Relaxed structures: HfZrO4

The crystal structure of HfZrO4 was changed from R-3m to Cmmm, P21/c or I41/a. The composition was held, and the atoms and the lattice relaxed within each structure's symmetry.

HfZrO4 (R-3m), unstable to distortion according to a learned potential, relaxed in PBEsol (VASP):
{"group": "R-3m", "cell": {"a": 3.566, "c": 34.948}, "sites": [["Hf", "6c", 0, 0, 0.3745], ["O", "6c", 0, 0, 0.0616], ["O", "6c", 0, 0, 0.1877], ["O", "6c", 0, 0, 0.3126], ["O", "6c", 0, 0, 0.4366], ["Zr", "6c", 0, 0, 0.1245]]}
